Crystal record: Y3PtAl3Ge2 (P-62m)

The starting structure is a calculated one from the Open Quantum Materials Database.

Method
Our DFT code relaxed the cell in r2SCAN, with our DFT code's soft PAW datasets, plane waves to 500 eV, Gaussian smearing of 0.1 eV. A copy was also relaxed with PBEsol (our DFT code) and the machine-learned potential MACE-MPA-0.

Computing times, on virtual CPUs of a shared Intel Xeon server
Method | k-points | One run
r2SCAN (our DFT code) | 6×6×8 | 96 s on 1 CPU
r2SCAN (GPAW) | 6×6×8 | not given
PBEsol (our DFT code) | 6×6×8 | 54 s on 1 CPU
r2SCAN-L (VASP) | 6×6×8 | not given
r2SCAN+D3(BJ)+SOC (our DFT code) | 6×6×8 | 72 s on 2 CPUs
HSE06 (our DFT code) | 6×6×8 | 3 min on 8 CPUs
HISS+SOC (our DFT code) | 6×6×8 | 8.3 min on 16 CPUs
MACE-MPA-0 | n/a | under 1 s on 1 CPU
One run is the wall time to compute the 9-atom cell from scratch, at fixed geometry with those k-points, plus any analysis of its bands, orbitals and charges, which differs between methods.

The density of states is a broadened average over interpolated bands, and can be 20% or more from the value at the Fermi level itself.

Structure
data_Y3PtAl3Ge2
_symmetry_space_group_name_H-M 'P-62m'
_symmetry_Int_Tables_number 189
_cell_length_a 6.972
_cell_length_b 6.972
_cell_length_c 4.229
_cell_angle_alpha 90
_cell_angle_beta 90
_cell_angle_gamma 120
loop_
_atom_site_label
_atom_site_fract_x
_atom_site_fract_y
_atom_site_fract_z
Al1 0 0.7694 0.5
Ge1 0.3333 0.6667 0.5
Y1 0 0.4151 0
Pt1 0 0 0

Properties
Property | r2SCAN | PBEsol | MACE-MPA-0
Formation energy (eV/atom) | −0.998 | −0.957 | −0.910
Volume per atom (Å³) | 19.78 | 19.31 | 20.25
Bulk modulus (GPa) | n/a | 100 | 84
Density of states at E_F (states/eV per atom) | 0.40 | 0.42 | n/a
Shear modulus (GPa) | n/a | 62 | 45
Debye temperature from elasticity (K) | n/a | 379 | 326
Highest phonon at Γ (cm⁻¹) | n/a | 341 | 288

It has no band gap in r2SCAN. It has none in HSE06 or HISS+SOC either.

Stability
At 0 K, PBEsol finds no imaginary vibration at the zone centre.